Relaxed structures: Mg3Y3IrAgCu

One point defect at a time was put into Mg3Y3IrAgCu: Y interstitial; C interstitial. The perfect cell has 27 atoms. Its lattice was held, and the atoms relaxed.

A neutral C interstitial in Mg3Y3IrAgCu (P3), 27-atom cell, relaxed in r2SCAN:
28
Lattice="3.7629 6.5176 -4.0089 -3.7629 6.5176 4.0089 7.5258 0 4.0089" pbc="T T T"
Ir 3.727 6.542 -2.078
Y 2.363 8.052 -0.07
C 5.613 4.162 0.014
Cu 0.012 4.313 0.009
Y 3.281 4.411 0.033
Y 5.739 6.682 0.049
Ag -0.037 8.634 1.863
Ag 7.499 8.617 1.938
Mg 1.893 10.825 1.879
Mg 0.929 2.73 2.026
Mg 8.455 2.76 2.012
Mg -1.843 4.341 1.963
Mg 8.486 5.838 2.007
Mg 0.928 5.907 1.969
Mg 4.661 9.25 1.966
Mg 4.657 12.435 2.032
Ir 3.641 6.631 2.085
Ag 3.659 2.075 2.225
Mg 5.636 4.298 2.168
Y 6.863 11.019 3.929
Cu -0.02 4.345 3.988
Y 3.028 4.579 4.05
Y -1.695 6.935 3.979
Y 5.766 6.959 3.988
Y 2.202 8.248 4.042
Cu 3.813 10.808 4.009
Y 6.137 1.545 4.055
Ir 3.752 6.559 6.007

A neutral C interstitial in Mg3Y3IrAgCu (P3), 27-atom cell, relaxed in PBEsol:
28
Lattice="3.7319 6.4638 -3.9599 -3.7319 6.4638 3.9599 7.4637 0 3.9599" pbc="T T T"
Ir 3.701 6.475 -2.054
Y 2.346 7.984 -0.07
C 5.566 4.131 0.016
Cu 0.021 4.273 0.019
Y 3.25 4.376 0.032
Y 5.696 6.626 0.046
Ag -0.032 8.571 1.84
Mg 1.866 10.729 1.833
Mg 0.916 5.877 1.945
Ag 7.438 8.549 1.909
Mg 4.628 9.167 1.938
Mg 0.934 2.695 2.005
Mg 8.391 2.734 1.986
Mg 8.408 5.805 1.982
Mg 4.612 12.348 2.008
Ir 3.617 6.56 2.061
Ag 3.641 2.068 2.205
Mg 5.573 4.262 2.167
Cu -0.018 4.31 3.93
Y -1.673 6.882 3.929
Y 5.725 6.906 3.942
Y 6.798 10.923 3.878
Y 6.091 1.536 4.006
Y 2.988 4.538 4.003
Y 2.186 8.18 3.994
Cu 3.783 10.717 3.958
Mg 5.619 4.298 5.897
Ir 3.72 6.5 5.934
